Relaxed structures: Ge3N4

One point defect at a time was put into Ge3N4: N vacancy (site 1 of 2); N vacancy (site 2 of 2); Ge vacancy. The perfect cell has 28 atoms. Its lattice was held, and the atoms relaxed.

Ge3N4 (P63/m), relaxed in PBEsol (GPAW):
{"group": "P6_3/m", "cell": {"a": 8.094, "c": 3.098}, "sites": [["Ge", "6h", 0.1688, 0.7621, 0.75], ["N", "2d", "1/3", "2/3", 0.75], ["N", "6h", 0.025, 0.6945, 0.25]]}

A neutral N vacancy (site 1 of 2) in Ge3N4 (P63/m), 28-atom cell, spin-polarized, relaxed in PBEsol (GPAW):
27
Lattice="0 0 -6.1961 -4.0469 -7.0095 0 -8.0938 0 0" pbc="T T T"
Ge -6.552 -5.771 -5.187
Ge -9.775 -5.331 -5.187
N -8.041 -4.655 -5.187
Ge -7.821 -2.828 -5.187
N -1.438 -2.126 -5.187
N -5.55 -0.172 -5.187
N -6.638 -6.835 -3.651
N -10.701 -4.842 -3.658
Ge -4.384 -4.19 -3.697
N -6.941 -2.336 -3.64
N -4.058 -2.348 -3.621
Ge -2.336 -1.677 -3.636
Ge -5.484 -1.176 -3.638
Ge -6.652 -5.827 -2.089
Ge -9.838 -5.336 -2.089
N -8.107 -4.684 -2.089
N -5.166 -4.722 -2.089
Ge -7.809 -2.867 -2.089
N -1.428 -2.139 -2.089
N -5.535 -0.171 -2.089
N -4.058 -2.348 -0.558
N -6.638 -6.835 -0.527
N -10.701 -4.842 -0.521
Ge -4.384 -4.19 -0.482
N -6.941 -2.336 -0.538
Ge -2.336 -1.677 -0.543
Ge -5.484 -1.176 -0.54

A neutral N vacancy (site 2 of 2) in Ge3N4 (P63/m), 28-atom cell, spin-polarized, relaxed in PBEsol (GPAW):
{"group": "P-6", "cell": {"a": 8.094, "c": 6.196}, "sites": [["Ge", "3j", 0.181, 0.7584, 0], ["Ge", "3k", 0.1709, 0.7661, 0.5], ["Ge", "6l", 0.4059, 0.1727, 0.2489], ["N", "1d", "1/3", "2/3", 0.5], ["N", "2i", "2/3", "1/3", 0.2497], ["N", "3j", 0.3219, 0.0271, 0], ["N", "3k", 0.3237, 0.0299, 0.5], ["N", "6l", 0.0301, 0.6899, 0.2485]]}

A neutral Ge vacancy in Ge3N4 (P63/m), 28-atom cell, spin-polarized, relaxed in PBEsol (GPAW):
27
Lattice="0 0 -6.1961 -4.0469 -7.0095 0 -8.0938 0 0" pbc="T T T"
Ge -9.791 -5.402 -5.187
N -8.11 -4.619 -5.187
N -5.277 -4.632 -5.187
Ge -7.757 -2.802 -5.187
N -1.372 -2.022 -5.187
N -5.595 -0.224 -5.187
Ge -4.33 -4.213 -3.672
N -6.879 -6.837 -3.619
N -10.692 -4.923 -3.644
N -4.001 -2.375 -3.626
N -6.911 -2.313 -3.624
Ge -2.305 -1.598 -3.63
Ge -5.419 -1.195 -3.64
Ge -6.651 -5.826 -2.089
Ge -9.799 -5.351 -2.089
N -5.141 -4.745 -2.089
N -8.091 -4.645 -2.089
Ge -7.792 -2.827 -2.089
N -1.403 -2.12 -2.089
N -5.465 -0.186 -2.089
N -6.879 -6.837 -0.559
N -4.001 -2.375 -0.553
N -6.911 -2.313 -0.555
N -10.692 -4.923 -0.535
Ge -4.33 -4.213 -0.506
Ge -2.305 -1.598 -0.548
Ge -5.419 -1.195 -0.538
